Computed properties of In4AsP2Te (Cmmm)

In4AsP2Te was derived from Sc4Bi3Te (Cmmm) by replacing 33.3% of the Bi by As in an ordered pattern, then replacing Bi by P, then replacing Sc by In.

We optimised the atoms and lattice with plane-wave r2SCAN in our DFT code, keeping the symmetry. For comparison we relaxed it with the hybrid HSE06 (our DFT code) and PBEsol (our DFT code).

Computing times, on virtual CPUs of a shared AMD EPYC server
Method | k-points | One run
r2SCAN (our DFT code) | 6×6×9 | 72 s on 1 CPU
PBEsol (our DFT code) | 6×6×9 | 48 s on 1 CPU
r2SCAN+SOC (our DFT code) | 6×6×9 | 89 s on 2 CPUs
MS0 (VASP) | 6×6×9 | not given
HSE06 (our DFT code) | 5×5×7 | 48 s on 4 CPUs
One run is the wall time to compute the 8-atom cell from scratch, at fixed geometry with those k-points, plus any analysis of its bands, orbitals and charges, which differs between methods.

A machine-learned potential finds that this structure, once disturbed, distorts and gains at least 58 meV per atom. The formation energy's elemental references include orthorhombic P. HSE06 tends to make a metal's bands too wide and its moments too large, so a GGA is often nearer to measurement. The density of states is a broadened average over interpolated bands, and can be 20% or more from the value at the Fermi level itself.

The crystal is orthorhombic (Cmmm). Its primitive cell in extended XYZ format, in Å:
8
Lattice="4.0615 -5.7359 0 4.0615 5.7359 0 0 0 4.0276" pbc="T T T"
In 2.181 0 0
In 5.942 0 0
In 4.062 -2.769 2.014
In 4.062 2.769 2.014
Te 0 0 2.014
As 4.062 0 2.014
P 2.031 2.868 0
P 2.031 -2.868 0

Property | Method and value
Formation energy (eV/atom) | r2SCAN gives −0.154, HSE06 gives −0.087, PBEsol gives −0.064
Volume per atom (Å³) | r2SCAN gives 23.46, HSE06 gives 23.25, PBEsol gives 22.97
Bulk modulus (GPa) | HSE06 gives 72, PBEsol gives 71
Density of states at E_F (states/eV per atom) | r2SCAN gives 0.31, HSE06 gives 0.24, PBEsol gives 0.40
Shear modulus (GPa) | PBEsol gives 36
Debye temperature from elasticity (K) | PBEsol gives 274

It has no band gap in r2SCAN. It has none in HSE06 either.

At 0 K, r2SCAN finds it unstable, with imaginary vibration at the zone centre (down to 30i cm⁻¹), though PBEsol finds no imaginary vibration at the zone centre.